Relaxed structures: AuAsTe4

A uniaxial stress strained AuAsTe4 along [100]. Positive strain is tensile. Indices refer to the conventional cell of the ordered crystal (C2/m). The atoms and the rest of the lattice relaxed, so that the only stress is the imposed one.

AuAsTe4 (C2/m), relaxed in PBEsol (our DFT code):
{"group": "C2/m", "cell": {"a": 12.596, "b": 4.205, "c": 7.101, "beta": 123.73}, "sites": [["As", "2d", 0, 0.5, 0.5], ["Au", "2a", 0, 0, 0], ["Te", "4i", 0.148, 0.5, 0.9879], ["Te", "4i", 0.1485, 0, 0.4753]]}

AuAsTe4 (C2/m), relaxed in vdW-DF3-opt1 (Quantum ESPRESSO):
{"group": "C2/m", "cell": {"a": 12.696, "b": 4.237, "c": 7.182, "beta": 123.97}, "sites": [["As", "2d", 0, 0.5, 0.5], ["Au", "2a", 0, 0, 0], ["Te", "4i", 0.1491, 0, 0.476], ["Te", "4i", 0.1491, 0.5, 0.9887]]}

AuAsTe4 (C2/m), relaxed in WC (SIESTA):
{"group": "C2/m", "cell": {"a": 12.707, "b": 4.253, "c": 7.188, "beta": 123.86}, "sites": [["As", "2d", 0, 0.5, 0.5], ["Au", "2a", 0, 0, 0], ["Te", "4i", 0.1487, 0.5, 0.9888], ["Te", "4i", 0.1494, 0, 0.4761]]}

AuAsTe4 (C2/m), -1.5% uniaxial strain along [100], relaxed in PBEsol (our DFT code):
{"group": "C2/m", "cell": {"a": 12.407, "b": 4.246, "c": 7.072, "beta": 123.19}, "sites": [["As", "2d", 0, 0.5, 0.5], ["Au", "2a", 0, 0, 0], ["Te", "4i", 0.1481, 0.5, 0.9874], ["Te", "4i", 0.1484, 0, 0.4748]]}

AuAsTe4 (C2/m), -1.5% uniaxial strain along [100], relaxed in r2SCAN (our DFT code):
{"group": "C2/m", "cell": {"a": 12.607, "b": 4.276, "c": 7.164, "beta": 123.31}, "sites": [["As", "2d", 0, 0.5, 0.5], ["Au", "2a", 0, 0, 0], ["Te", "4i", 0.1473, 0, 0.4725], ["Te", "4i", 0.1479, 0.5, 0.9859]]}

AuAsTe4 (C2/m), -1.5% uniaxial strain along [100], relaxed in HSE06 (our DFT code):
{"group": "C2/m", "cell": {"a": 12.492, "b": 4.269, "c": 7.091, "beta": 123.33}, "sites": [["As", "2d", 0, 0.5, 0.5], ["Au", "2a", 0, 0, 0], ["Te", "4i", 0.1468, 0, 0.4731], ["Te", "4i", 0.1486, 0.5, 0.9865]]}

AuAsTe4 (C2/m), -1.5% uniaxial strain along [100], relaxed in WC (SIESTA):
{"group": "C2/m", "cell": {"a": 12.518, "b": 4.293, "c": 7.159, "beta": 123.34}, "sites": [["As", "2d", 0, 0.5, 0.5], ["Au", "2a", 0, 0, 0], ["Te", "4i", 0.1488, 0.5, 0.9884], ["Te", "4i", 0.1494, 0, 0.4755]]}

AuAsTe4 (C2/m), -0.75% uniaxial strain along [100], relaxed in PBEsol (our DFT code):
{"group": "C2/m", "cell": {"a": 12.502, "b": 4.226, "c": 7.088, "beta": 123.46}, "sites": [["As", "2d", 0, 0.5, 0.5], ["Au", "2a", 0, 0, 0], ["Te", "4i", 0.148, 0.5, 0.9877], ["Te", "4i", 0.1485, 0, 0.4752]]}

AuAsTe4 (C2/m), -0.75% uniaxial strain along [100], relaxed in r2SCAN (our DFT code):
{"group": "C2/m", "cell": {"a": 12.703, "b": 4.257, "c": 7.176, "beta": 123.58}, "sites": [["As", "2d", 0, 0.5, 0.5], ["Au", "2a", 0, 0, 0], ["Te", "4i", 0.1473, 0, 0.473], ["Te", "4i", 0.1478, 0.5, 0.9862]]}

AuAsTe4 (C2/m), -0.75% uniaxial strain along [100], relaxed in HSE06 (our DFT code):
{"group": "C2/m", "cell": {"a": 12.587, "b": 4.247, "c": 7.108, "beta": 123.59}, "sites": [["As", "2d", 0, 0.5, 0.5], ["Au", "2a", 0, 0, 0], ["Te", "4i", 0.1468, 0, 0.4733], ["Te", "4i", 0.1486, 0.5, 0.9866]]}

AuAsTe4 (C2/m), -0.75% uniaxial strain along [100], relaxed in WC (SIESTA):
{"group": "C2/m", "cell": {"a": 12.613, "b": 4.273, "c": 7.175, "beta": 123.62}, "sites": [["As", "2d", 0, 0.5, 0.5], ["Au", "2a", 0, 0, 0], ["Te", "4i", 0.1487, 0.5, 0.9886], ["Te", "4i", 0.1494, 0, 0.4759]]}

AuAsTe4 (C2/m), +0.75% uniaxial strain along [100], relaxed in PBEsol (our DFT code):
{"group": "C2/m", "cell": {"a": 12.69, "b": 4.184, "c": 7.117, "beta": 124.0}, "sites": [["As", "2d", 0, 0.5, 0.5], ["Au", "2a", 0, 0, 0], ["Te", "4i", 0.148, 0.5, 0.9881], ["Te", "4i", 0.1485, 0, 0.4754]]}

AuAsTe4 (C2/m), +0.75% uniaxial strain along [100], relaxed in r2SCAN (our DFT code):
{"group": "C2/m", "cell": {"a": 12.868, "b": 4.217, "c": 7.203, "beta": 123.91}, "sites": [["As", "2d", 0, 0.5, 0.5], ["Au", "2a", 0, 0, 0], ["Te", "4i", 0.1474, 0, 0.8207], ["Te", "4i", 0.1475, 0.5, 0.3081]]}

AuAsTe4 (C2/m), +0.75% uniaxial strain along [100], relaxed in HSE06 (our DFT code):
{"group": "C2/m", "cell": {"a": 12.76, "b": 4.201, "c": 7.148, "beta": 123.99}, "sites": [["As", "2d", 0, 0.5, 0.5], ["Au", "2a", 0, 0, 0], ["Te", "4i", 0.1471, 0, 0.8197], ["Te", "4i", 0.1483, 0.5, 0.3097]]}

AuAsTe4 (C2/m), +0.75% uniaxial strain along [100], relaxed in WC (SIESTA):
{"group": "C2/m", "cell": {"a": 12.804, "b": 4.228, "c": 7.207, "beta": 124.13}, "sites": [["As", "2d", 0, 0.5, 0.5], ["Au", "2a", 0, 0, 0], ["Te", "4i", 0.1486, 0.5, 0.989], ["Te", "4i", 0.1495, 0, 0.4765]]}

AuAsTe4 (C2/m), +1.5% uniaxial strain along [100], relaxed in PBEsol (our DFT code):
{"group": "C2/m", "cell": {"a": 12.719, "b": 4.163, "c": 7.131, "beta": 123.78}, "sites": [["As", "2d", 0, 0.5, 0.5], ["Au", "2a", 0, 0, 0], ["Te", "4i", 0.1478, 0.5, 0.3074], ["Te", "4i", 0.1486, 0, 0.8212]]}

AuAsTe4 (C2/m), +1.5% uniaxial strain along [100], relaxed in vdW-DF3-opt1 (Quantum ESPRESSO):
{"group": "C2/m", "cell": {"a": 12.795, "b": 4.193, "c": 7.215, "beta": 123.87}, "sites": [["As", "2d", 0, 0.5, 0.5], ["Au", "2a", 0, 0, 0], ["Te", "4i", 0.1491, 0.5, 0.3091], ["Te", "4i", 0.1491, 0, 0.8219]]}

AuAsTe4 (C2/m), +1.5% uniaxial strain along [100], relaxed in r2SCAN (our DFT code):
{"group": "C2/m", "cell": {"a": 12.862, "b": 4.198, "c": 7.22, "beta": 123.53}, "sites": [["As", "2d", 0, 0.5, 0.5], ["Au", "2a", 0, 0, 0], ["Te", "4i", 0.1473, 0.5, 0.3073], ["Te", "4i", 0.1475, 0, 0.8201]]}

AuAsTe4 (C2/m), +1.5% uniaxial strain along [100], relaxed in HSE06 (our DFT code):
{"group": "C2/m", "cell": {"a": 12.768, "b": 4.179, "c": 7.166, "beta": 123.64}, "sites": [["As", "2d", 0, 0.5, 0.5], ["Au", "2a", 0, 0, 0], ["Te", "4i", 0.1473, 0, 0.8193], ["Te", "4i", 0.1482, 0.5, 0.3091]]}

AuAsTe4 (C2/m), +1.5% uniaxial strain along [100], relaxed in WC (SIESTA):
{"group": "C2/m", "cell": {"a": 12.833, "b": 4.206, "c": 7.224, "beta": 123.94}, "sites": [["As", "2d", 0, 0.5, 0.5], ["Au", "2a", 0, 0, 0], ["Te", "4i", 0.1487, 0.5, 0.3082], ["Te", "4i", 0.1496, 0, 0.8225]]}

AuAsTe4 (C2/m), +1.5% uniaxial strain along [100], other dimensions held, relaxed in PBEsol (our DFT code):
{"group": "C2/m", "cell": {"a": 12.743, "b": 4.205, "c": 7.134, "beta": 123.84}, "sites": [["As", "2d", 0, 0.5, 0.5], ["Au", "2a", 0, 0, 0], ["Te", "4i", 0.1475, 0.5, 0.3067], ["Te", "4i", 0.1481, 0, 0.8206]]}

AuAsTe4 (C2/m), +1.5% uniaxial strain along [100], other dimensions held, relaxed in r2SCAN (our DFT code):
{"group": "C2/m", "cell": {"a": 12.895, "b": 4.237, "c": 7.224, "beta": 123.61}, "sites": [["As", "2d", 0, 0.5, 0.5], ["Au", "2a", 0, 0, 0], ["Te", "4i", 0.1468, 0, 0.8197], ["Te", "4i", 0.1471, 0.5, 0.307]]}

AuAsTe4 (C2/m), +1.5% uniaxial strain along [100], other dimensions held, relaxed in HSE06 (our DFT code):
{"group": "C2/m", "cell": {"a": 12.787, "b": 4.225, "c": 7.159, "beta": 123.63}, "sites": [["As", "2d", 0, 0.5, 0.5], ["Au", "2a", 0, 0, 0], ["Te", "4i", 0.1462, 0, 0.8183], ["Te", "4i", 0.1481, 0.5, 0.3089]]}

AuAsTe4 (C2/m), +1.5% uniaxial strain along [100], other dimensions held, relaxed in WC (SIESTA):
{"group": "C2/m", "cell": {"a": 12.852, "b": 4.253, "c": 7.222, "beta": 123.97}, "sites": [["As", "2d", 0, 0.5, 0.5], ["Au", "2a", 0, 0, 0], ["Te", "4i", 0.1478, 0.5, 0.3065], ["Te", "4i", 0.1495, 0, 0.8217]]}
